Relaxed structures from a DFT study of interstitial Ti in As2Se3 (C2/m)

They can include metastable forms and reference structures, such as a clean host or a free molecule. Learned potentials proposed many of the starting structures, and made any amorphous part.

A periodic cell (As40Se60Ti, charge +4), relaxed in r2SCAN+rVV10:
101
Lattice="-13.6814 0 -0.0324 -6.0329 9.333 -9.487 -6.0329 -9.333 -9.487" pbc="T T T"
Se -13.815 0.057 -18.694
As -16.122 0.198 -17.628
Se -11.814 -1.859 -16.209
Se -11.824 1.902 -16.21
Se -18.59 0.104 -16.145
Se -15.338 -1.887 -15.865
Se -15.385 1.942 -15.907
Se -22.301 0.009 -15.806
As -17.659 2.008 -14.943
As -10.785 -3.727 -14.818
As -10.843 0.032 -14.814
As -10.819 3.74 -14.826
As -17.414 -1.575 -14.661
As -20.93 -1.875 -13.71
As -20.953 1.82 -13.694
As -14.094 -3.738 -13.606
As -14.031 -0.006 -13.647
As -14.139 3.713 -13.572
Se -16.383 0.012 -12.916
Se -9.485 -5.604 -12.726
Se -16.341 -3.732 -12.705
Se -9.489 -1.865 -12.732
Se -9.477 1.88 -12.681
Se -16.366 3.768 -12.595
Se -9.468 5.595 -12.643
Se -13.015 5.593 -12.37
Se -19.929 -3.733 -12.33
Se -19.932 -0.031 -12.313
Se -13.109 -5.619 -12.233
Se -13.11 -1.852 -12.238
Se -13.121 1.844 -12.231
Se -20.017 3.697 -12.217
As -8.669 -7.437 -10.852
As -8.676 -3.736 -10.908
As -15.763 5.592 -10.905
As -15.575 -5.559 -10.783
As -15.579 -1.912 -10.786
As -8.676 -0.032 -10.848
As -8.586 3.735 -10.845
As -8.589 7.461 -10.846
As -15.553 1.826 -10.659
Se -11.018 -7.49 -9.853
Se -11.048 -3.731 -9.948
Se -11.023 0.022 -9.854
Se -17.935 -5.583 -9.8
Se -17.937 -1.883 -9.8
Se -17.935 1.817 -9.765
Se -17.958 5.601 -9.833
Se -11.022 3.779 -9.677
Se -11.021 7.414 -9.68
Se -14.688 -3.73 -9.276
As -12.709 5.593 -9.326
Se -14.696 -7.415 -9.16
Se -7.834 -5.572 -9.231
Se -7.835 -1.894 -9.229
Se -14.695 -0.051 -9.154
Se -7.784 1.804 -9.209
Se -14.736 3.545 -9.103
Se -7.847 5.603 -9.143
Se -14.732 7.654 -9.095
As -10.179 -5.522 -8.305
As -10.177 -1.936 -8.303
As -17.069 -7.423 -8.162
As -17.116 -3.732 -8.174
As -17.075 -0.037 -8.162
As -10.088 1.669 -8.141
As -17.13 3.699 -8.122
As -17.119 7.505 -8.127
Ti -10.103 5.6 -8.008
Se -12.676 -5.563 -6.875
Se -12.678 -1.901 -6.873
Se -12.478 5.59 -6.854
Se -5.758 -3.732 -6.773
Se -5.79 -0.036 -6.724
Se -12.551 1.77 -6.663
Se -5.782 3.729 -6.722
Se -9.428 -3.729 -6.394
Se -9.35 -0.075 -6.415
Se -9.307 3.747 -6.379
Se -16.226 5.6 -6.382
Se -16.231 -5.58 -6.303
Se -16.227 -1.886 -6.298
Se -16.269 1.86 -6.321
As -11.699 -3.732 -5.508
As -11.625 -0.138 -5.455
As -4.783 -1.873 -5.338
As -4.81 1.837 -5.329
As -11.387 3.451 -5.178
As -14.946 -3.729 -4.193
As -14.922 0.039 -4.195
As -7.997 1.867 -4.153
As -14.892 3.739 -4.217
As -8.098 -1.851 -4.079
Se -10.345 1.857 -3.421
Se -3.452 -0.011 -3.195
Se -10.328 -1.902 -3.111
Se -13.892 1.897 -2.821
Se -13.976 -1.834 -2.726
Se -7.082 0.019 -2.742
As -9.519 0.026 -1.181
Se -11.895 0.045 -0.281

A periodic cell (As40Se60Ti, charge +2), relaxed in r2SCAN+rVV10:
101
Lattice="-13.6814 0 -0.0324 -6.0329 9.333 -9.487 -6.0329 -9.333 -9.487" pbc="T T T"
Se -13.868 0.01 -18.67
As -16.182 0.101 -17.59
Se -11.915 -1.847 -16.168
Se -11.869 1.906 -16.169
Se -18.62 0.097 -16.124
Se -15.441 -1.903 -15.884
Se -22.367 0.003 -15.845
Se -15.4 1.919 -15.831
As -10.842 -3.729 -14.853
As -17.659 1.985 -14.889
As -10.891 0.015 -14.805
As -10.821 3.747 -14.787
As -17.473 -1.6 -14.62
As -20.917 -1.873 -13.664
As -20.895 1.834 -13.663
As -14.115 -3.726 -13.61
As -14.041 0.028 -13.619
As -14.079 3.742 -13.558
Se -16.355 0.052 -12.835
Se -9.508 -5.582 -12.705
Se -16.372 -3.712 -12.728
Se -9.473 -1.856 -12.672
Se -9.427 1.849 -12.638
Se -16.322 3.772 -12.608
Se -9.467 5.529 -12.624
Se -19.918 -3.738 -12.322
Se -19.885 -0.04 -12.292
Se -19.857 3.687 -12.339
Se -13.055 5.624 -12.287
Se -13.152 -5.617 -12.245
Se -13.137 -1.86 -12.216
Se -13.096 1.841 -12.201
As -15.713 5.619 -10.882
As -8.748 -7.471 -10.835
As -15.609 -5.538 -10.758
As -8.678 -3.755 -10.839
As -15.593 -1.89 -10.8
As -8.656 -0.068 -10.837
As -8.586 3.638 -10.764
As -8.555 7.359 -10.764
As -15.562 1.86 -10.687
Se -11.026 -3.741 -9.881
Se -17.963 5.585 -9.869
Se -11.061 -7.466 -9.832
Se -17.972 -5.546 -9.797
Se -17.952 -1.872 -9.781
Se -10.982 -0.041 -9.836
Se -17.926 1.832 -9.79
Se -10.884 3.605 -9.793
Se -11.111 7.546 -9.713
Se -14.718 -3.732 -9.26
Se -14.774 -7.402 -9.164
Se -7.846 -5.633 -9.224
Se -7.81 -1.93 -9.178
Se -14.711 -0.057 -9.156
Se -14.889 7.719 -9.184
Se -7.745 1.793 -9.145
Se -14.752 3.625 -9.141
Se -7.923 5.622 -9.113
As -12.683 5.816 -8.99
As -10.188 -5.582 -8.251
As -17.142 -3.708 -8.157
As -10.14 -1.933 -8.218
As -17.067 -0.023 -8.153
As -10.071 1.732 -8.199
As -17.121 3.738 -8.16
As -17.2 7.548 -8.166
As -17.136 -7.404 -8.141
Ti -10.36 5.52 -8.09
Se -12.649 -1.928 -6.852
Se -12.652 -5.575 -6.845
Se -5.769 -3.739 -6.715
Se -12.567 1.753 -6.705
Se -5.801 3.741 -6.708
Se -5.783 -0.017 -6.646
Se -12.585 5.743 -6.601
Se -9.399 3.778 -6.404
Se -16.274 5.655 -6.419
Se -16.244 -5.603 -6.3
Se -9.4 -3.768 -6.331
Se -16.232 -1.88 -6.311
Se -9.354 -0.105 -6.314
Se -16.243 1.883 -6.323
As -11.669 -3.749 -5.457
As -11.636 -0.131 -5.441
As -4.757 -1.854 -5.281
As -4.763 1.85 -5.269
As -11.426 3.409 -5.169
As -14.93 -3.789 -4.157
As -14.991 0.03 -4.213
As -8.054 1.866 -4.177
As -14.928 3.744 -4.215
As -8.138 -1.848 -4.118
Se -10.412 1.88 -3.431
Se -3.524 0.011 -3.254
Se -10.367 -1.904 -3.139
Se -13.938 1.888 -2.853
Se -14.016 -1.858 -2.694
Se -7.177 0.056 -2.748
As -9.697 0.091 -1.222
Se -12.033 0.1 -0.301

A periodic cell (As40Se60Ti), relaxed in r2SCAN+rVV10:
101
Lattice="-13.6814 0 -0.0324 -6.0329 9.333 -9.487 -6.0329 -9.333 -9.487" pbc="T T T"
Se -13.887 -0.031 -18.696
As -16.256 -0.036 -17.72
Se -18.671 0.002 -16.272
Se -11.791 1.868 -16.28
Se -11.825 -1.833 -16.176
Se -15.454 -1.881 -15.859
Se -22.232 0.006 -15.797
Se -15.393 1.828 -15.811
As -10.805 -3.74 -14.86
As -17.679 -1.887 -14.888
As -17.644 1.857 -14.904
As -10.789 0.028 -14.824
As -11.654 3.811 -14.752
As -14.178 3.727 -13.754
As -14.131 -3.738 -13.697
As -14.152 0.038 -13.685
As -21.013 1.899 -13.707
As -20.912 -1.868 -13.638
Se -16.342 -3.736 -12.77
Se -9.327 5.591 -12.837
Se -9.495 -5.617 -12.69
Se -9.491 -1.865 -12.693
Se -16.372 -0.019 -12.71
Se -9.53 1.902 -12.68
Se -16.527 3.726 -12.601
Se -13.21 5.596 -12.36
Se -13.134 -5.622 -12.305
Se -19.939 -3.741 -12.261
Se -13.133 -1.857 -12.305
Se -19.964 -0.039 -12.266
Se -13.163 1.882 -12.317
Se -19.928 3.638 -12.177
As -15.726 5.596 -10.99
As -8.726 -7.471 -10.894
As -15.459 -5.695 -10.922
As -15.462 -1.78 -10.924
As -8.723 -0.005 -10.9
As -8.654 -3.742 -10.782
As -15.606 1.933 -10.823
As -8.668 3.672 -10.789
As -8.669 7.517 -10.793
Se -11.064 -7.434 -9.826
Se -17.835 -5.589 -9.808
Se -11.029 -3.74 -9.773
Se -17.834 -1.889 -9.818
Se -11.062 -0.046 -9.827
Se -11.075 3.705 -9.846
Se -17.969 5.594 -9.768
Se -11.075 7.485 -9.845
Se -17.902 1.799 -9.738
Se -14.616 -7.471 -9.274
Se -14.599 -3.743 -9.301
Se -14.621 -0.004 -9.271
Se -7.802 -5.633 -9.247
Se -7.805 -1.849 -9.246
Se -7.854 1.884 -9.208
Se -14.729 3.723 -9.231
Se -7.858 5.592 -9.15
Se -14.729 7.478 -9.236
As -16.878 -3.736 -8.525
As -10.165 -5.631 -8.214
As -10.165 -1.847 -8.219
As -10.222 1.889 -8.231
As -17.027 3.732 -8.219
As -10.205 5.594 -8.224
As -17.034 7.471 -8.226
As -16.897 -7.426 -8.094
As -16.896 -0.041 -8.1
Se -6.063 -3.736 -6.936
Se -12.546 -5.602 -6.785
Se -12.55 -1.879 -6.783
Se -5.768 -0.009 -6.793
Se -12.635 1.854 -6.782
Se -12.671 5.597 -6.769
Se -5.79 3.689 -6.695
Se -9.422 3.735 -6.37
Se -15.933 -5.68 -6.316
Se -9.335 -3.739 -6.269
Se -15.932 -1.802 -6.314
Se -9.362 0.027 -6.325
Se -16.2 1.849 -6.312
Se -16.234 5.592 -6.34
Ti -17.349 -3.736 -5.928
As -11.567 -3.735 -5.352
As -11.612 -0.004 -5.416
As -11.647 3.745 -5.401
As -5.621 -1.952 -5.264
As -4.761 1.825 -5.343
As -8.151 -1.869 -4.263
As -14.981 -0.042 -4.22
As -8.126 1.819 -4.2
As -14.886 3.724 -4.152
As -14.646 -3.736 -4.047
Se -3.498 -0.048 -3.191
Se -10.347 1.878 -3.23
Se -10.499 -1.869 -3.119
Se -7.13 -0.024 -2.83
Se -13.933 1.889 -2.782
Se -13.896 -1.78 -2.688
As -9.571 -0.064 -1.335
Se -11.877 0.049 -0.251

A periodic cell (As40Se60Ti, charge -2), relaxed in r2SCAN+rVV10:
101
Lattice="-13.6814 0 -0.0324 -6.0329 9.333 -9.487 -6.0329 -9.333 -9.487" pbc="T T T"
Se -13.849 -0.023 -18.707
As -16.182 -0.023 -17.72
Se -18.628 0.012 -16.223
Se -11.813 1.871 -16.184
Se -11.828 -1.836 -16.112
Se -15.409 -1.884 -15.826
Se -22.228 -0.012 -15.782
Se -15.329 1.846 -15.735
As -17.633 -1.871 -14.85
As -17.58 1.85 -14.861
As -10.791 -3.731 -14.806
As -10.75 0.023 -14.763
As -11.583 3.777 -14.641
As -14.117 3.736 -13.752
As -14.105 -3.728 -13.654
As -14.148 0.03 -13.658
As -21.053 1.938 -13.742
As -20.878 -1.841 -13.617
Se -9.456 -5.591 -12.665
Se -16.319 -3.727 -12.714
Se -9.454 -1.871 -12.674
Se -16.376 -0.023 -12.715
Se -9.555 1.874 -12.671
Se -16.583 3.732 -12.564
Se -9.951 5.602 -12.393
Se -13.106 -5.611 -12.27
Se -19.886 -3.73 -12.259
Se -13.1 -1.851 -12.267
Se -19.922 -0.022 -12.271
Se -13.182 1.886 -12.266
Se -20.089 3.763 -12.323
Se -13.356 5.598 -12.218
As -15.765 5.605 -11.023
As -15.44 -5.655 -10.856
As -15.448 -1.802 -10.854
As -8.743 3.768 -10.906
As -8.745 7.44 -10.909
As -8.633 -7.47 -10.823
As -8.569 -3.731 -10.767
As -8.638 0.007 -10.822
As -15.645 1.987 -10.85
Se -10.997 -7.408 -9.774
Se -17.803 -5.556 -9.764
Se -17.801 -1.907 -9.769
Se -10.996 -0.053 -9.779
Se -10.944 -3.729 -9.723
Se -17.935 1.787 -9.733
Se -11.112 3.667 -9.742
Se -18.077 5.609 -9.684
Se -11.114 7.535 -9.741
Se -14.522 -3.729 -9.313
Se -14.632 -7.476 -9.234
Se -7.703 -5.616 -9.235
Se -7.703 -1.848 -9.235
Se -14.638 0.015 -9.231
Se -7.82 1.891 -9.216
Se -14.763 3.736 -9.226
Se -7.895 5.601 -9.232
Se -14.756 7.472 -9.232
As -16.809 -3.732 -8.342
As -16.921 -7.472 -8.157
As -16.922 0.013 -8.155
As -10.148 1.896 -8.23
As -17.064 3.788 -8.199
As -10.209 5.603 -8.205
As -17.064 7.432 -8.207
As -10.074 -5.598 -8.142
As -10.075 -1.871 -8.146
Se -12.468 -1.84 -6.853
Se -12.465 -5.627 -6.845
Se -5.856 -3.733 -6.815
Se -5.794 0 -6.694
Se -12.597 1.857 -6.736
Se -12.645 5.605 -6.722
Se -5.8 3.71 -6.629
Se -16.233 5.601 -6.376
Se -15.884 -5.646 -6.268
Se -15.887 -1.825 -6.255
Se -16.204 1.883 -6.293
Se -9.376 3.756 -6.336
Se -9.313 -3.732 -6.241
Se -9.299 0.021 -6.235
As -11.696 -3.731 -5.38
As -11.555 0.015 -5.374
As -11.603 3.743 -5.366
Ti -3.416 -3.743 -5.277
As -4.732 1.849 -5.283
As -5.557 -1.91 -5.153
As -14.555 -3.733 -4.546
As -8.099 -1.871 -4.267
As -15.032 -0.08 -4.265
As -8.128 1.838 -4.185
As -14.848 3.714 -4.128
Se -3.524 -0.004 -3.179
Se -10.348 1.894 -3.228
Se -10.554 -1.861 -3.076
Se -14.062 -1.897 -2.841
Se -7.152 -0.017 -2.791
Se -13.895 1.897 -2.781
As -9.599 -0.111 -1.366
Se -11.903 0.082 -0.247

A periodic cell (As40Se60Ti, charge -1, atomic moments summing to 0.6 μB), relaxed in r2SCAN+rVV10:
101
Lattice="-13.6814 0 -0.0324 -6.0329 9.333 -9.487 -6.0329 -9.333 -9.487" pbc="T T T"
Se -13.859 -0.029 -18.716
As -16.201 -0.01 -17.728
Se -18.63 0.009 -16.238
Se -11.799 1.889 -16.201
Se -11.846 -1.84 -16.146
Se -15.412 -1.887 -15.807
Se -22.247 -0.022 -15.798
Se -15.333 1.84 -15.706
As -17.65 -1.88 -14.875
As -17.595 1.853 -14.855
As -10.811 -3.732 -14.817
As -10.779 0.011 -14.784
As -11.521 3.783 -14.638
As -21.036 1.917 -13.723
As -14.179 3.721 -13.674
As -14.103 -3.729 -13.628
As -20.894 -1.854 -13.606
As -14.13 0.016 -13.613
Se -9.478 -5.596 -12.668
Se -16.316 -3.729 -12.675
Se -9.472 -1.872 -12.667
Se -16.365 -0.036 -12.668
Se -9.549 1.875 -12.671
Se -16.53 3.719 -12.598
Se -9.915 5.599 -12.458
Se -19.929 -0.031 -12.262
Se -20.039 3.751 -12.325
Se -13.112 -5.607 -12.226
Se -19.904 -3.735 -12.246
Se -13.096 -1.865 -12.225
Se -13.169 1.876 -12.237
Se -13.311 5.597 -12.208
As -15.708 5.599 -10.956
As -8.75 3.752 -10.883
As -8.751 7.444 -10.885
As -8.66 -7.461 -10.82
As -15.467 -5.648 -10.845
As -15.465 -1.817 -10.835
As -8.665 -0.009 -10.817
As -15.628 1.92 -10.804
As -8.587 -3.735 -10.745
Se -11.01 -7.423 -9.767
Se -17.818 -1.913 -9.751
Se -11.007 -0.048 -9.763
Se -11.091 3.673 -9.752
Se -18.035 5.603 -9.762
Se -11.096 7.523 -9.755
Se -17.828 -5.554 -9.747
Se -10.956 -3.736 -9.679
Se -17.932 1.789 -9.738
Se -14.64 -7.506 -9.225
Se -7.706 -5.614 -9.23
Se -14.568 -3.743 -9.241
Se -7.706 -1.857 -9.23
Se -14.637 0.033 -9.213
Se -7.827 1.895 -9.228
Se -14.761 3.752 -9.215
Se -7.877 5.6 -9.215
Se -14.758 7.464 -9.22
As -16.857 -3.736 -8.326
As -10.165 1.876 -8.232
As -17.075 3.776 -8.202
As -10.176 5.603 -8.169
As -17.086 7.449 -8.211
As -16.951 -7.458 -8.116
As -10.07 -5.581 -8.097
As -10.066 -1.895 -8.095
As -16.934 -0.002 -8.112
Se -12.475 -5.628 -6.832
Se -12.475 -1.849 -6.83
Se -12.6 1.86 -6.751
Se -5.913 -3.728 -6.748
Se -5.772 -0.021 -6.717
Se -5.818 3.713 -6.657
Se -12.654 5.604 -6.748
Se -16.259 5.599 -6.372
Se -15.857 -5.678 -6.29
Se -9.312 -3.738 -6.252
Se -15.854 -1.796 -6.282
Se -16.219 1.887 -6.308
Se -9.382 3.756 -6.32
Se -9.305 0.019 -6.216
Ti -17.03 -3.74 -5.358
As -11.564 0.014 -5.365
As -11.62 3.746 -5.387
As -11.749 -3.736 -5.335
As -4.757 1.857 -5.303
As -5.484 -1.911 -5.148
As -14.478 -3.737 -4.486
As -8.159 -1.868 -4.187
As -15.02 -0.059 -4.246
As -8.119 1.848 -4.137
As -14.868 3.719 -4.119
Se -3.528 -0.015 -3.183
Se -10.351 1.905 -3.194
Se -10.497 -1.858 -3.123
Se -14.015 -1.886 -2.842
Se -13.904 1.896 -2.777
Se -7.162 -0.011 -2.744
As -9.581 -0.051 -1.314
Se -11.908 0.075 -0.252

A periodic cell (As40Se60Ti, charge +1, atomic moments summing to 0.7 μB), relaxed in r2SCAN+rVV10:
101
Lattice="-13.6814 0 -0.0324 -6.0329 9.333 -9.487 -6.0329 -9.333 -9.487" pbc="T T T"
Se -13.911 -0.037 -18.685
As -16.274 -0.013 -17.685
Se -11.861 -1.935 -16.272
Se -18.7 -0.009 -16.28
Se -11.825 1.776 -16.221
Se -22.279 -0.039 -15.877
Se -15.457 -1.867 -15.842
Se -15.456 1.827 -15.814
As -10.834 -3.755 -14.879
As -17.687 -1.875 -14.88
As -10.857 -0.113 -14.919
As -17.708 1.857 -14.913
As -10.703 3.29 -14.628
As -14.118 -3.731 -13.671
As -14.135 3.736 -13.674
As -20.892 -1.891 -13.581
As -14.076 0.03 -13.638
As -20.885 1.835 -13.525
Se -9.441 5.618 -12.841
Se -9.482 -5.598 -12.662
Se -16.337 -3.714 -12.743
Se -16.314 -0.014 -12.668
Se -16.361 3.709 -12.717
Se -9.451 -1.88 -12.615
Se -9.461 1.756 -12.595
Se -13.094 -1.863 -12.279
Se -13.077 1.884 -12.278
Se -13.141 5.617 -12.326
Se -13.159 -5.612 -12.243
Se -19.906 -3.746 -12.224
Se -19.89 -0.055 -12.192
Se -19.904 3.674 -12.119
As -8.739 -7.48 -10.855
As -15.496 -5.689 -10.88
As -15.51 -1.794 -10.939
As -15.634 5.624 -10.923
As -8.673 -3.743 -10.766
As -8.701 -0.064 -10.768
As -15.506 1.893 -10.77
As -8.737 7.521 -10.793
As -8.694 3.681 -10.699
Se -17.918 -5.595 -9.868
Se -17.856 -1.861 -9.886
Se -11.085 -7.449 -9.828
Se -11.032 -3.735 -9.795
Se -11.04 -0.038 -9.8
Se -17.84 1.833 -9.798
Se -11.08 3.699 -9.794
Se -17.923 5.552 -9.829
Se -11.097 7.461 -9.824
Se -14.717 7.453 -9.253
Se -14.684 -7.484 -9.242
Se -7.847 -5.657 -9.165
Se -14.703 -3.789 -9.236
Se -7.799 -1.884 -9.175
Se -14.618 0.01 -9.23
Se -7.855 1.916 -9.155
Se -14.683 3.726 -9.182
Se -7.873 5.586 -9.146
As -17.02 -3.734 -8.564
As -17.002 -7.573 -8.25
As -10.182 -5.644 -8.221
As -10.173 -1.892 -8.159
As -10.237 1.874 -8.176
As -17.005 3.741 -8.248
As -10.215 5.614 -8.187
As -17.013 7.422 -8.214
As -16.892 0 -8.087
Se -6.122 -3.545 -6.868
Se -5.808 0.161 -6.864
Se -12.663 -5.616 -6.776
Se -12.566 -1.882 -6.816
Se -12.642 1.85 -6.763
Se -5.81 3.738 -6.737
Se -12.671 5.606 -6.747
Se -15.914 -1.804 -6.357
Se -9.404 -3.758 -6.273
Se -9.377 0.004 -6.299
Se -16.223 1.854 -6.31
Se -9.432 3.739 -6.321
Se -16.241 5.603 -6.344
Se -16.194 -5.734 -6.205
Ti -3.854 -3.531 -5.937
As -11.651 -3.764 -5.392
As -11.628 -0.019 -5.398
As -4.817 1.887 -5.385
As -11.659 3.742 -5.374
As -5.691 -1.773 -5.332
As -8.133 -1.871 -4.226
As -14.99 -0.05 -4.178
As -8.14 1.845 -4.174
As -14.749 -3.781 -4.062
As -14.875 3.718 -4.104
Se -3.512 -0.032 -3.155
Se -10.37 1.859 -3.226
Se -10.499 -1.89 -3.064
Se -7.178 -0.018 -2.778
Se -13.938 -1.857 -2.73
Se -13.935 1.865 -2.75
As -9.603 -0.1 -1.423
Se -11.923 0.008 -0.304

A periodic cell (As40Se60Ti, charge +3, atomic moments summing to 0.8 μB), relaxed in r2SCAN+rVV10:
101
Lattice="-13.6814 0 -0.0324 -6.0329 9.333 -9.487 -6.0329 -9.333 -9.487" pbc="T T T"
Se -13.818 0.034 -18.675
As -16.126 0.157 -17.62
Se -11.825 -1.86 -16.218
Se -11.821 1.896 -16.195
Se -18.591 0.101 -16.139
Se -15.384 -1.892 -15.871
Se -15.385 1.937 -15.865
Se -22.299 0.001 -15.83
As -17.654 2.003 -14.917
As -10.809 -3.733 -14.846
As -10.825 0.033 -14.805
As -10.806 3.743 -14.827
As -17.439 -1.58 -14.642
As -20.919 -1.867 -13.687
As -14.03 0.011 -13.656
As -20.946 1.843 -13.675
As -14.089 -3.734 -13.624
As -14.113 3.731 -13.592
Se -16.37 0.023 -12.889
Se -9.476 -5.593 -12.709
Se -16.337 -3.73 -12.717
Se -9.476 -1.864 -12.704
Se -9.485 1.861 -12.701
Se -16.343 3.776 -12.609
Se -9.467 5.595 -12.639
Se -13.105 -5.617 -12.255
Se -19.909 -3.73 -12.322
Se -13.109 -1.851 -12.253
Se -19.922 -0.018 -12.305
Se -13.026 5.606 -12.347
Se -13.113 1.844 -12.24
Se -19.971 3.706 -12.228
As -8.665 -3.733 -10.876
As -15.72 5.593 -10.89
As -8.694 -7.45 -10.848
As -15.569 -5.555 -10.787
As -15.571 -1.906 -10.8
As -8.689 -0.021 -10.849
As -8.6 3.745 -10.793
As -8.571 7.432 -10.811
As -15.565 1.844 -10.689
Se -11.023 -3.732 -9.921
Se -17.939 5.6 -9.857
Se -11.021 -7.472 -9.842
Se -17.923 -5.576 -9.814
Se -17.924 -1.882 -9.812
Se -11.016 0.005 -9.844
Se -17.93 1.833 -9.792
Se -11.005 3.702 -9.73
Se -11.032 7.508 -9.735
Se -14.689 -3.73 -9.273
Se -14.702 -7.415 -9.169
Se -7.831 -5.587 -9.224
Se -7.827 -1.881 -9.218
Se -14.697 -0.048 -9.169
Se -7.784 1.832 -9.18
Se -7.863 5.605 -9.163
As -12.649 5.661 -9.192
Se -14.743 3.578 -9.135
Se -14.754 7.642 -9.12
As -10.166 -5.541 -8.279
As -10.159 -1.917 -8.274
As -17.063 -7.424 -8.173
As -17.105 -3.725 -8.175
As -17.059 -0.034 -8.174
As -10.092 1.72 -8.151
As -17.12 3.707 -8.144
As -17.132 7.5 -8.135
Ti -10.238 5.596 -8.04
Se -12.657 -5.558 -6.855
Se -12.655 -1.908 -6.859
Se -5.758 -3.73 -6.765
Se -12.553 5.636 -6.753
Se -5.783 -0.019 -6.71
Se -12.556 1.766 -6.656
Se -5.786 3.731 -6.73
Se -9.409 -3.732 -6.366
Se -9.351 -0.072 -6.38
Se -9.358 3.763 -6.385
Se -16.238 5.609 -6.394
Se -16.223 -5.584 -6.319
Se -16.224 -1.875 -6.327
Se -16.252 1.871 -6.344
As -11.676 -3.732 -5.478
As -11.62 -0.138 -5.436
As -4.77 -1.867 -5.341
As -4.782 1.841 -5.318
As -11.403 3.43 -5.141
As -14.919 -3.747 -4.153
As -14.924 0.03 -4.192
As -7.995 1.864 -4.176
As -14.888 3.742 -4.204
As -8.091 -1.855 -4.118
Se -10.343 1.851 -3.415
Se -3.462 0.012 -3.225
Se -10.313 -1.902 -3.123
Se -7.088 0.032 -2.765
Se -13.894 1.888 -2.824
Se -13.959 -1.845 -2.714
As -9.542 0.019 -1.206
Se -11.903 0.045 -0.305

A periodic cell (As40Se60Ti, charge +4), relaxed in r2SCAN+rVV10:
101
Lattice="-13.6814 0 -0.0324 -6.0329 9.333 -9.487 -6.0329 -9.333 -9.487" pbc="T T T"
Se -13.857 -0.002 -18.659
As -16.203 -0.03 -17.659
Se -18.646 -0.009 -16.268
Se -11.853 -1.874 -16.242
Se -11.831 1.834 -16.241
Se -22.281 0.003 -15.865
Se -15.427 -1.882 -15.794
Se -15.41 1.858 -15.793
As -10.843 -3.73 -14.887
As -17.676 -1.875 -14.89
As -10.856 -0.03 -14.888
As -17.638 1.826 -14.874
As -10.81 3.681 -14.917
As -14.135 -3.735 -13.641
As -20.933 -1.822 -13.558
As -14.119 0.043 -13.617
As -20.899 1.896 -13.6
As -14.081 3.742 -13.597
Se -9.496 -5.628 -12.67
Se -16.337 -3.734 -12.704
Se -9.504 -1.843 -12.663
Se -16.345 0.01 -12.692
Se -16.331 3.747 -12.689
Se -9.47 1.861 -12.622
Se -9.465 5.603 -12.63
Se -13.186 -5.619 -12.165
Se -19.877 -3.734 -12.201
Se -13.2 -1.855 -12.16
Se -19.923 0.035 -12.242
Se -13.108 1.875 -12.222
Se -19.902 3.739 -12.243
Se -13.094 5.601 -12.211
As -15.509 -5.606 -10.883
As -8.936 -3.742 -10.919
As -15.513 -1.858 -10.889
As -8.72 -7.607 -10.813
As -8.72 0.126 -10.812
As -15.549 1.899 -10.827
As -8.696 3.782 -10.762
As -15.528 5.602 -10.849
As -8.693 7.407 -10.758
Se -17.893 5.602 -9.862
Se -11.03 -7.479 -9.78
Se -17.976 -5.581 -9.806
Se -11.116 -3.745 -9.771
Se -17.989 -1.892 -9.801
Se -11.036 -0.002 -9.786
Se -17.895 1.871 -9.829
Se -11.033 3.736 -9.806
Se -11.028 7.459 -9.803
Ti -19.677 -3.734 -9.492
Se -14.681 -7.464 -9.211
Se -7.734 -5.561 -9.197
Se -14.613 -3.72 -9.225
Se -7.746 -1.897 -9.194
Se -14.687 0.013 -9.217
Se -7.832 1.869 -9.17
Se -14.692 3.743 -9.196
Se -14.688 7.463 -9.193
Se -7.829 5.598 -9.144
As -16.992 -7.6 -8.181
As -16.991 0.149 -8.179
As -10.178 1.894 -8.176
As -17.029 3.797 -8.244
As -10.19 5.598 -8.154
As -17.027 7.415 -8.241
As -10.207 -5.605 -8.113
As -16.786 -3.723 -8.076
As -10.211 -1.862 -8.118
Se -12.527 -5.61 -6.84
Se -5.853 -3.732 -6.775
Se -12.54 -1.848 -6.836
Se -5.805 0.042 -6.756
Se -12.623 1.88 -6.785
Se -5.822 3.747 -6.759
Se -12.628 5.599 -6.79
Se -16.249 1.863 -6.38
Se -16.255 5.597 -6.369
Se -16.213 -5.625 -6.336
Se -9.391 -3.732 -6.292
Se -16.22 -1.836 -6.328
Se -9.389 0.002 -6.314
Se -9.399 3.733 -6.314
As -11.596 -3.73 -5.362
As -4.788 -1.801 -5.429
As -11.62 0.041 -5.395
As -4.828 1.91 -5.406
As -11.645 3.741 -5.405
As -14.879 -3.736 -4.115
As -8.047 -1.873 -4.107
As -14.861 -0.041 -4.108
As -8.072 1.825 -4.122
As -14.889 3.676 -4.072
Se -10.294 -1.863 -3.196
Se -10.3 1.865 -3.197
Se -3.436 0.007 -3.131
Se -13.867 -1.878 -2.754
Se -13.882 1.824 -2.751
Se -7.065 -0.011 -2.731
As -9.508 -0.028 -1.337
Se -11.855 -0.004 -0.345

A periodic cell (As20Se30Ti, charge +4), relaxed in r2SCAN+rVV10:
51
Lattice="-0.8078 0 9.4708 6.8407 -9.333 0.0162 6.8407 9.333 0.0162" pbc="T T T"
Se 4.984 -5.558 0.245
Se 5.013 -1.871 0.323
Se 11.902 0.015 0.314
Se 4.982 1.804 0.347
Se 4.995 5.521 0.42
As 9.409 3.67 1.151
As 9.549 -0.133 1.302
As 2.599 1.903 1.299
As 9.495 -3.802 1.355
As 2.655 -1.73 1.446
Se 6.993 -3.755 2.627
Se 7.003 -7.461 2.66
Se 7.089 -0.059 2.658
Se 7.099 3.584 2.791
Se 7.057 7.475 2.779
Se 3.429 -3.747 3.248
Se 10.229 -1.931 3.234
Se 3.376 0.009 3.191
Se 3.329 3.71 3.192
Se 10.348 1.838 3.39
As 7.893 -5.602 4.029
As 7.946 -1.933 4.029
As 1.113 0.028 4.118
As 8.051 5.557 4.062
As 7.987 1.747 4.165
As 11.38 0.259 5.056
As 4.652 -5.562 5.338
As 4.702 -1.863 5.327
As 4.93 1.796 5.416
As 4.855 5.486 5.389
Se 2.399 -1.706 6.16
Se 9.206 3.55 6.234
Se 2.665 1.891 6.274
Se 9.481 -3.758 6.383
Se 9.392 -0.093 6.356
Se 5.664 -7.411 6.563
Se 6.035 7.152 6.728
Se 5.535 -3.69 6.834
Se 5.745 -0.095 6.752
Se 5.837 3.707 6.825
Ti 8.048 5.606 6.977
As 10.172 1.657 8.134
As 10.307 -2.003 8.22
As 3.281 0.135 8.196
As 3.319 3.752 8.213
As 3.555 -3.697 8.364
Se 7.962 -1.868 9.123
Se 7.83 -5.61 9.151
Se 0.954 0.002 9.206
Se 7.831 1.774 9.163
Se 7.532 5.529 9.414
